Relaxed structures: FeVO4

In FeVO4, one V atom in 6 was replaced by Mo or Sn. All runs used one cell of 36 atoms, in which the atoms and the lattice relaxed.

FeVO4 (Cmcm), spin-polarized, not the ground state, relaxed in PBE (VASP):
{"group": "Cmcm", "cell": {"a": 5.673, "b": 8.381, "c": 6.231}, "sites": [["Fe", "4b", 0, 0.5, 0], ["O", "8f", 0, 0.2661, 0.0353], ["O", "8g", 0.2385, 0.4748, 0.75], ["V", "4c", 0, 0.1446, 0.25]]}

Mo substituting for V in FeVO4 (Cmcm), 1 in 6, spin-polarized, not the ground state, relaxed in PBE (VASP):
{"group": "C2", "cell": {"a": 13.727, "b": 8.45, "c": 8.453, "beta": 113.01}, "sites": [["Fe", "4c", 0.0839, 0.5947, 0.4183], ["Fe", "4c", 0.0871, 0.0804, 0.9293], ["Fe", "4c", 0.2424, 0.5798, 0.2435], ["Mo", "2b", 0, 0.2263, 0.5], ["O", "4c", 0.0711, 0.3138, 0.9282], ["O", "4c", 0.0739, 0.3512, 0.4251], ["O", "4c", 0.079, 0.6108, 0.659], ["O", "4c", 0.0812, 0.0567, 0.1617], ["O", "4c", 0.0853, 0.5559, 0.1726], ["O", "4c", 0.0882, 0.1048, 0.6753], ["O", "4c", 0.0952, 0.8501, 0.9054], ["O", "4c", 0.0954, 0.8225, 0.4069], ["O", "4c", 0.2383, 0.8496, 0.763], ["O", "4c", 0.2386, 0.8139, 0.2641], ["O", "4c", 0.2447, 0.5579, 0.4932], ["O", "4c", 0.2479, 0.1095, 0.9946], ["V", "2a", 0, 0.4348, 0], ["V", "4c", 0.1661, 0.729, 0.8331], ["V", "4c", 0.169, 0.939, 0.3346]]}

Sn substituting for V in FeVO4 (Cmcm), 1 in 6, spin-polarized, not the ground state, relaxed in PBE (VASP):
{"group": "C2", "cell": {"a": 13.806, "b": 8.394, "c": 8.331, "beta": 112.34}, "sites": [["Fe", "4c", 0.081, 0.5861, 0.4154], ["Fe", "4c", 0.0879, 0.0785, 0.9228], ["Fe", "4c", 0.2477, 0.5832, 0.2522], ["O", "4c", 0.07, 0.3195, 0.9277], ["O", "4c", 0.077, 0.0529, 0.1596], ["O", "4c", 0.084, 0.3769, 0.4165], ["O", "4c", 0.0849, 0.606, 0.6512], ["O", "4c", 0.0868, 0.5651, 0.177], ["O", "4c", 0.0918, 0.8063, 0.4049], ["O", "4c", 0.0929, 0.0977, 0.6871], ["O", "4c", 0.0981, 0.8432, 0.9058], ["O", "4c", 0.2387, 0.8196, 0.2639], ["O", "4c", 0.2404, 0.0611, 0.5033], ["O", "4c", 0.2432, 0.849, 0.7645], ["O", "4c", 0.2461, 0.1057, 0.9979], ["Sn", "2b", 0, 0.2349, 0.5], ["V", "2a", 0, 0.4424, 0], ["V", "4c", 0.163, 0.9348, 0.3333], ["V", "4c", 0.1697, 0.7259, 0.8296]]}
